Relaxed structures: Sc2TiO5

Films of Sc2TiO5 were cut with (001) or (010) faces. Each has the bulk's composition, and bare surfaces. Indices refer to the conventional cell of the ordered crystal (Cmcm). The in-plane lattice was held at the bulk's, and all atoms relaxed.

Sc2TiO5 (Cmcm), relaxed in HSE06 (our DFT code):
{"group": "Cmcm", "cell": {"a": 3.864, "b": 10.239, "c": 10.038}, "sites": [["O", "4c", 0, 0.2639, 0.75], ["O", "8f", 0, 0.0489, 0.1205], ["O", "8f", 0, 0.2987, 0.0843], ["Sc", "8f", 0, 0.1422, 0.565], ["Ti", "4c", 0, 0.177, 0.25]]}

Sc2TiO5 (Cmcm), relaxed in SOGGA (VASP):
{"group": "Cmcm", "cell": {"a": 3.861, "b": 10.232, "c": 10.005}, "sites": [["O", "4c", 0, 0.2629, 0.75], ["O", "8f", 0, 0.0486, 0.1207], ["O", "8f", 0, 0.299, 0.0837], ["Sc", "8f", 0, 0.1419, 0.5645], ["Ti", "4c", 0, 0.1792, 0.25]]}

Sc2TiO5 (Cmcm), relaxed in r2SCAN+D3(BJ) (our DFT code):
{"group": "Cmcm", "cell": {"a": 3.863, "b": 10.226, "c": 10.033}, "sites": [["O", "4c", 0, 0.2632, 0.75], ["O", "8f", 0, 0.0488, 0.1206], ["O", "8f", 0, 0.2996, 0.0838], ["Sc", "8f", 0, 0.1418, 0.565], ["Ti", "4c", 0, 0.1784, 0.25]]}

The (001) surface of Sc2TiO5 (Cmcm), 10.0 Å film, relaxed in HSE06 (our DFT code):
16
Lattice="5.4721 0.0001 0 -1.3645 3.6153 0 0 0 21.722" pbc="T T F"
O 2.739 3.099 6.829
O 0.199 2.14 7.291
Sc 0.311 0.117 7.534
Ti 1.716 2.713 8.171
O 2.126 0.802 8.462
O 3.698 3.461 9.43
O 1.143 2.496 10.159
Sc 1.321 0.499 10.46
Sc 2.786 3.117 11.262
O 2.965 1.119 11.563
O 0.41 0.155 12.292
O 1.982 2.813 13.26
Ti 2.392 0.903 13.551
Sc 3.797 3.498 14.188
O 3.908 1.475 14.431
O 1.368 0.516 14.893

The (001) surface of Sc2TiO5 (Cmcm), 10.0 Å film, relaxed in PBEsol (our DFT code):
16
Lattice="5.4633 0 0 -1.3623 3.6097 0 0 0 21.722" pbc="T T F"
O 2.759 3.103 6.825
O 0.214 2.143 7.3
Sc 0.33 0.124 7.546
Ti 1.738 2.718 8.187
O 2.147 0.81 8.478
O 3.689 3.454 9.425
O 1.135 2.49 10.171
Sc 1.321 0.499 10.464
Sc 2.78 3.111 11.258
O 2.966 1.119 11.551
O 0.412 0.155 12.297
O 1.954 2.799 13.244
Ti 2.363 0.892 13.535
Sc 3.771 3.485 14.176
O 3.887 1.467 14.422
O 1.342 0.506 14.897

The (001) surface of Sc2TiO5 (Cmcm), 10.0 Å film, relaxed in r2SCAN (our DFT code):
16
Lattice="5.4815 -0.0003 0 -1.367 3.6222 0 0 0 21.722" pbc="T T F"
O 2.766 3.113 6.813
O 0.218 2.151 7.29
Sc 0.332 0.125 7.526
Ti 1.746 2.728 8.175
O 2.154 0.813 8.467
O 3.7 3.465 9.417
O 1.138 2.499 10.166
Sc 1.324 0.5 10.462
Sc 2.79 3.122 11.26
O 2.976 1.123 11.556
O 0.415 0.156 12.305
O 1.96 2.809 13.255
Ti 2.369 0.894 13.547
Sc 3.783 3.497 14.196
O 3.897 1.471 14.432
O 1.349 0.509 14.909

The (001) surface of Sc2TiO5 (Cmcm), 10.0 Å film, relaxed in SOGGA (VASP):
16
Lattice="5.4685 0.0006 0 -1.3632 3.612 0 0 0 21.722" pbc="T T F"
O 2.773 3.11 6.821
O 0.231 2.15 7.302
Sc 0.343 0.129 7.54
Ti 1.757 2.726 8.192
O 2.163 0.816 8.483
O 3.69 3.456 9.419
O 1.136 2.492 10.171
Sc 1.322 0.499 10.463
Sc 2.783 3.114 11.259
O 2.969 1.121 11.551
O 0.415 0.157 12.303
O 1.942 2.796 13.239
Ti 2.348 0.886 13.53
Sc 3.762 3.483 14.182
O 3.875 1.462 14.42
O 1.333 0.503 14.901

The (001) surface of Sc2TiO5 (Cmcm), 10.0 Å film, relaxed in r2SCAN+D3(BJ) (our DFT code):
16
Lattice="5.4659 -0.0017 0 -1.3641 3.6143 0 0 0 21.722" pbc="T T F"
O 2.774 3.112 6.812
O 0.237 2.154 7.297
Sc 0.353 0.133 7.523
Ti 1.769 2.732 8.187
O 2.167 0.818 8.48
O 3.683 3.455 9.411
O 1.13 2.491 10.172
Sc 1.32 0.498 10.461
Sc 2.782 3.114 11.261
O 2.972 1.122 11.55
O 0.418 0.158 12.311
O 1.935 2.795 13.242
Ti 2.333 0.88 13.535
Sc 3.749 3.48 14.199
O 3.864 1.458 14.425
O 1.327 0.501 14.91

The (010) surface of Sc2TiO5 (Cmcm), 10.2 Å film, relaxed in HSE06 (our DFT code):
32
Lattice="10.0382 0 0 0 3.8642 0 0 0 22.2299" pbc="T T F"
O 6.146 0 6.531
O 8.912 0 6.531
Sc 0.508 0 7.584
Sc 4.511 0 7.584
Ti 7.529 0 7.622
O 0.881 1.932 7.975
O 4.138 1.932 7.975
O 7.529 1.932 8.423
O 2.51 0 8.665
O 5.784 0 9.129
O 9.273 0 9.129
Ti 2.51 1.932 9.248
Sc 5.736 1.932 9.709
Sc 9.321 1.932 9.709
O 1.206 1.932 10.568
O 3.813 1.932 10.568
O 6.225 1.932 11.662
O 8.832 1.932 11.662
Sc 0.717 1.932 12.521
Sc 4.302 1.932 12.521
Ti 7.529 1.932 12.982
O 0.765 0 13.101
O 4.254 0 13.101
O 7.529 0 13.565
O 2.51 1.932 13.807
O 5.9 1.932 14.255
O 9.157 1.932 14.255
Ti 2.51 0 14.608
Sc 5.528 0 14.646
Sc 9.53 0 14.646
O 1.127 0 15.699
O 3.893 0 15.699

The (010) surface of Sc2TiO5 (Cmcm), 10.2 Å film, relaxed in PBEsol (our DFT code):
32
Lattice="10.0119 0 0 0 3.8582 0 0 0 22.2299" pbc="T T F"
O 6.126 0 6.526
O 8.892 0 6.526
Sc 0.501 0 7.588
Sc 4.505 0 7.588
Ti 7.509 0 7.638
O 0.86 1.929 7.992
O 4.146 1.929 7.992
O 7.509 1.929 8.423
O 2.503 0 8.655
O 5.775 0 9.129
O 9.243 0 9.129
Ti 2.503 1.929 9.24
Sc 5.715 1.929 9.708
Sc 9.303 1.929 9.708
O 1.203 1.929 10.577
O 3.803 1.929 10.577
O 6.209 1.929 11.653
O 8.809 1.929 11.653
Sc 0.709 1.929 12.522
Sc 4.297 1.929 12.522
Ti 7.509 1.929 12.99
O 0.769 0 13.101
O 4.237 0 13.101
O 7.509 0 13.575
O 2.503 1.929 13.807
O 5.866 1.929 14.238
O 9.152 1.929 14.238
Ti 2.503 0 14.592
Sc 5.507 0 14.642
Sc 9.511 0 14.642
O 1.12 0 15.704
O 3.886 0 15.704

The (010) surface of Sc2TiO5 (Cmcm), 10.2 Å film, relaxed in r2SCAN (our DFT code):
32
Lattice="10.0625 0 0 0 3.8716 0 0 0 22.2299" pbc="T T F"
O 6.159 0 6.516
O 8.935 0 6.516
Sc 0.508 0 7.574
Sc 4.524 0 7.574
Ti 7.547 0 7.621
O 0.873 1.936 7.974
O 4.158 1.936 7.974
O 7.547 1.936 8.415
O 2.516 0 8.657
O 5.799 0 9.126
O 9.295 0 9.126
Ti 2.516 1.936 9.241
Sc 5.748 1.936 9.705
Sc 9.346 1.936 9.705
O 1.208 1.936 10.571
O 3.823 1.936 10.571
O 6.24 1.936 11.659
O 8.854 1.936 11.659
Sc 0.717 1.936 12.525
Sc 4.314 1.936 12.525
Ti 7.547 1.936 12.988
O 0.768 0 13.104
O 4.263 0 13.104
O 7.547 0 13.573
O 2.516 1.936 13.815
O 5.905 1.936 14.256
O 9.189 1.936 14.256
Ti 2.516 0 14.609
Sc 5.539 0 14.655
Sc 9.555 0 14.655
O 1.128 0 15.714
O 3.904 0 15.714

The (010) surface of Sc2TiO5 (Cmcm), 10.2 Å film, relaxed in SOGGA (VASP):
32
Lattice="10.0049 0 0 0 3.8607 0 0 0 22.2299" pbc="T T F"
O 6.121 0 6.514
O 8.886 0 6.514
Sc 0.5 0 7.582
Sc 4.502 0 7.582
Ti 7.504 0 7.633
O 0.858 1.93 7.994
O 4.144 1.93 7.994
O 7.504 1.93 8.411
O 2.501 0 8.653
O 5.778 0 9.122
O 9.229 0 9.122
Ti 2.501 1.93 9.237
Sc 5.711 1.93 9.704
Sc 9.296 1.93 9.704
O 1.203 1.93 10.577
O 3.8 1.93 10.577
O 6.205 1.93 11.653
O 8.802 1.93 11.653
Sc 0.709 1.93 12.526
Sc 4.294 1.93 12.526
Ti 7.504 1.93 12.993
O 0.776 0 13.108
O 4.227 0 13.108
O 7.504 0 13.577
O 2.501 1.93 13.819
O 5.861 1.93 14.236
O 9.146 1.93 14.236
Ti 2.501 0 14.597
Sc 5.503 0 14.648
Sc 9.505 0 14.648
O 1.118 0 15.716
O 3.884 0 15.716

The (010) surface of Sc2TiO5 (Cmcm), 10.2 Å film, relaxed in r2SCAN+D3(BJ) (our DFT code):
32
Lattice="10.0332 0 0 0 3.8631 0 0 0 22.2299" pbc="T T F"
O 6.14 0 6.517
O 8.91 0 6.517
Sc 0.508 0 7.577
Sc 4.508 0 7.577
Ti 7.525 0 7.625
O 0.871 1.932 7.978
O 4.145 1.932 7.978
O 7.525 1.932 8.417
O 2.508 0 8.664
O 5.785 0 9.127
O 9.265 0 9.127
Ti 2.508 1.932 9.246
Sc 5.732 1.932 9.707
Sc 9.317 1.932 9.707
O 1.204 1.932 10.574
O 3.812 1.932 10.574
O 6.221 1.932 11.656
O 8.829 1.932 11.656
Sc 0.716 1.932 12.523
Sc 4.301 1.932 12.523
Ti 7.525 1.932 12.984
O 0.768 0 13.103
O 4.248 0 13.103
O 7.525 0 13.566
O 2.508 1.932 13.813
O 5.888 1.932 14.252
O 9.162 1.932 14.252
Ti 2.508 0 14.605
Sc 5.525 0 14.653
Sc 9.525 0 14.653
O 1.123 0 15.713
O 3.894 0 15.713
